Relaxed structures: Co7Ga3

Films of Co7Ga3 with (010) faces were cut to different thicknesses. Each has the bulk's composition, and bare surfaces. Indices refer to the conventional cell of the ordered crystal (C2/m). On the cubic axes of the simpler crystal in which Co and Ga aren't told apart, (010) is of the type {110}. The in-plane lattice was held at the bulk's, and all atoms relaxed.

Co7Ga3 (C2/m), spin-polarized, relaxed in r2SCAN:
{"group": "C2/m", "cell": {"a": 12.116, "b": 4.018, "c": 4.939, "beta": 105.99}, "sites": [["Co", "2a", 0, 0, 0], ["Co", "4i", 0.0976, 0.5, 0.3943], ["Co", "4i", 0.0997, 0.5, 0.8991], ["Co", "4i", 0.2001, 0, 0.803], ["Ga", "2c", 0, 0, 0.5], ["Ga", "4i", 0.2014, 0, 0.294]]}

The (010) surface of Co7Ga3 (C2/m), 4.0 Å film, spin-polarized, relaxed in r2SCAN:
20
Lattice="11.754 0.2819 0 -0.7919 4.8751 0 0 0 15.015" pbc="T T F"
Ga 5.877 0.141 6.187
Ga 7.999 2.276 6.247
Ga 2.963 2.881 6.247
Co 3.419 0.478 6.539
Co 5.481 2.578 6.505
Co 7.543 4.679 6.539
Co 1.013 1.022 6.645
Co 9.949 4.135 6.645
Co 10.359 1.677 6.758
Co 0.603 3.48 6.758
Co 6.876 1.183 8.257
Co 4.086 3.974 8.257
Co 4.468 1.556 8.37
Co 6.494 3.601 8.37
Co 0 0 8.51
Co 2.062 2.101 8.476
Co 8.9 3.056 8.476
Ga 9.236 0.584 8.768
Ga -0.396 2.438 8.828
Ga 1.726 4.573 8.768

The (010) surface of Co7Ga3 (C2/m), 4.0 Å film, spin-polarized, relaxed in PBEsol:
20
Lattice="11.4872 0 0 -0.889 4.7989 0 0 0 15.015" pbc="T T F"
Ga 5.744 0 6.077
Ga 7.768 2.135 6.177
Ga 2.83 2.664 6.177
Co 5.299 2.399 6.446
Co 3.323 0.293 6.561
Co 7.276 4.506 6.561
Co 0.96 0.937 6.711
Co 9.638 3.862 6.711
Co 10.089 1.459 6.808
Co 0.509 3.34 6.808
Co 6.697 0.94 8.207
Co 3.901 3.859 8.207
Co 4.339 1.462 8.304
Co 6.26 3.337 8.304
Co 1.977 2.107 8.454
Co 8.622 2.692 8.454
Co 0 0 8.569
Ga 9.019 0.264 8.838
Ga 1.58 4.535 8.838
Ga -0.444 2.399 8.937

The (010) surface of Co7Ga3 (C2/m), 6.0 Å film, spin-polarized, relaxed in r2SCAN:
30
Lattice="11.754 0.2819 0 -0.7919 4.8751 0 0 0 17.03" pbc="T T F"
Ga 7.978 2.324 6.349
Ga 2.984 2.833 6.349
Ga 5.877 0.141 6.5
Co 3.421 0.441 6.532
Co 10.399 1.74 6.487
Co 0.563 3.417 6.487
Co 7.541 4.716 6.532
Co 1.018 0.98 6.607
Co 9.944 4.177 6.607
Co 5.481 2.578 6.659
Co 0 0 8.515
Ga 9.305 0.806 8.515
Co 6.846 1.309 8.515
Co 4.409 1.421 8.515
Co 2.043 1.895 8.515
Ga -0.396 2.438 8.515
Co 8.919 3.262 8.515
Co 6.554 3.736 8.515
Co 4.116 3.848 8.515
Ga 1.657 4.351 8.515
Co 1.018 0.98 10.423
Co 5.481 2.578 10.371
Co 9.944 4.177 10.423
Ga 5.877 0.141 10.53
Co 3.421 0.441 10.498
Co 10.399 1.74 10.543
Co 0.563 3.417 10.543
Co 7.541 4.716 10.498
Ga 7.978 2.324 10.681
Ga 2.984 2.833 10.681

The (010) surface of Co7Ga3 (C2/m), 6.0 Å film, spin-polarized, relaxed in PBEsol:
30
Lattice="11.4872 0 0 -0.889 4.7989 0 0 0 17.03" pbc="T T F"
Ga 7.721 1.974 6.26
Ga 2.877 2.825 6.26
Ga 5.744 0 6.401
Co 5.299 2.399 6.549
Co 3.368 0.481 6.582
Co 0.985 0.994 6.598
Co 10.091 1.404 6.58
Co 0.507 3.395 6.58
Co 9.613 3.805 6.598
Co 7.23 4.318 6.582
Co 0 0 8.515
Ga 9.081 0.403 8.515
Co 6.749 0.979 8.515
Co 4.441 1.482 8.515
Co 2.016 1.964 8.515
Ga -0.444 2.399 8.515
Co 8.582 2.835 8.515
Co 6.158 3.317 8.515
Co 3.85 3.82 8.515
Ga 1.518 4.396 8.515
Co 3.368 0.481 10.448
Co 0.985 0.994 10.432
Co 10.091 1.404 10.45
Co 0.507 3.395 10.45
Co 9.613 3.805 10.432
Co 7.23 4.318 10.448
Co 5.299 2.399 10.481
Ga 5.744 0 10.629
Ga 7.721 1.974 10.77
Ga 2.877 2.825 10.77

The (010) surface of Co7Ga3 (C2/m), 8.1 Å film, spin-polarized, relaxed in r2SCAN:
40
Lattice="11.754 0.2819 0 -0.7919 4.8751 0 0 0 19.045" pbc="T T F"
Ga 7.994 2.297 6.35
Ga 2.968 2.86 6.35
Ga 5.877 0.141 6.406
Co 3.414 0.471 6.516
Co 10.408 1.739 6.55
Co 5.481 2.578 6.538
Co 0.554 3.418 6.55
Co 7.548 4.686 6.516
Co 1.009 0.988 6.685
Co 9.953 4.169 6.685
Co 4.441 1.522 8.431
Co 6.521 3.635 8.431
Ga 9.32 0.723 8.525
Co 6.862 1.204 8.452
Co 4.1 3.953 8.452
Ga 1.642 4.434 8.525
Co 0 0 8.63
Co 2.042 1.962 8.559
Ga -0.396 2.438 8.595
Co 8.92 3.195 8.559
Co 5.481 2.578 10.415
Ga 5.877 0.141 10.45
Co 3.439 0.617 10.486
Ga 7.915 2.137 10.52
Ga 3.048 3.02 10.52
Co 7.523 4.54 10.486
Co 1.04 1.056 10.614
Co 10.373 1.657 10.593
Co 0.589 3.5 10.593
Co 9.922 4.101 10.614
Co 4.472 1.59 12.36
Co 6.49 3.567 12.36
Co 0 0 12.507
Co 6.827 1.122 12.495
Co 2.067 2.108 12.529
Co 8.895 3.049 12.529
Co 4.135 4.035 12.495
Ga -0.396 2.438 12.639
Ga 9.241 0.563 12.695
Ga 1.721 4.594 12.695

The (010) surface of Co7Ga3 (C2/m), 8.1 Å film, spin-polarized, relaxed in PBEsol:
40
Lattice="11.4872 0 0 -0.889 4.7989 0 0 0 19.045" pbc="T T F"
Ga 5.744 0 6.318
Ga 7.733 1.993 6.268
Ga 2.865 2.806 6.268
Co 0.979 0.971 6.524
Co 9.62 3.828 6.524
Co 3.362 0.464 6.625
Co 10.106 1.425 6.628
Co 5.299 2.399 6.595
Co 0.493 3.374 6.628
Co 7.236 4.334 6.625
Co 0 0 8.416
Co 6.743 0.949 8.42
Co 3.855 3.85 8.42
Co 4.403 1.512 8.547
Co 1.953 1.926 8.457
Co 8.645 2.873 8.457
Co 6.195 3.287 8.547
Ga 9.1 0.415 8.592
Ga -0.444 2.399 8.648
Ga 1.498 4.384 8.592
Ga 5.744 0 10.397
Co 0.896 0.888 10.498
Ga 7.686 1.985 10.453
Ga 2.912 2.814 10.453
Co 9.702 3.911 10.498
Co 3.346 0.473 10.588
Co 10.043 1.451 10.625
Co 5.299 2.399 10.629
Co 0.555 3.348 10.625
Co 7.252 4.326 10.588
Co 6.681 0.974 12.417
Co 1.937 1.935 12.42
Co 8.661 2.864 12.42
Co 3.917 3.825 12.417
Co 0 0 12.45
Co 4.32 1.429 12.521
Co 6.278 3.37 12.521
Ga -0.444 2.399 12.727
Ga 9.053 0.407 12.777
Ga 1.545 4.392 12.777
